Orthorhombic TiTaS4 from first principles

This crystal was modelled from TiNbO4 (Cmmm; itself made from NbO2 by substitution) by replacing Nb by Ta, then replacing O by S.

How was it computed?
We optimised the atoms and lattice with plane-wave PBEsol in VASP, keeping the symmetry. For comparison we relaxed it with the machine-learned potential MACE-MPA-0.

Computing times, on virtual CPUs of a shared server
Method | k-points | One run
PBEsol (VASP) | 7×7×11 | not given
r2SCAN (GPAW) | 7×7×11 | 6.2 min on 8 CPUs
MACE-MPA-0 | n/a | under 1 s on 1 CPU
One run is the wall time to compute the 6-atom cell from scratch, at fixed geometry with those k-points, plus any analysis of its bands, orbitals and charges, which differs between methods.

The density of states is a broadened average over interpolated bands, and can be 20% or more from the value at the Fermi level itself. The formation energy's elemental references include the S8 molecule.

What does the calculation predict?
Property | PBEsol | MACE-MPA-0
Formation energy (eV/atom) | −1.104 | −1.050
Volume per atom (Å³) | 19.37 | 19.98
Density of states at E_F (states/eV per atom) | 0.48 | n/a
Highest phonon at Γ (cm⁻¹) | 427 | 380

It has no band gap in PBEsol, and the states at the Fermi level are mainly Ti d and Ta d.

What is known of its stability?
At 0 K, PBEsol finds it unstable against strain.

Where are the atoms?
The crystal is orthorhombic (Cmmm). Its primitive cell in JSON:
{"lattice_angstrom": [[4.2143, -4.1395, 0.0], [4.2143, 4.1395, 0.0], [0.0, 0.0, 3.3307]], "species": ["S", "S", "S", "S", "Ti", "Ta"], "fractional": [[0.2988, 0.7012, 0.0], [0.7949, 0.7949, 0.5], [0.7012, 0.2988, 0.0], [0.2051, 0.2051, 0.5], [0.5, 0.5, 0.5], [0.0, 0.0, 0.0]]}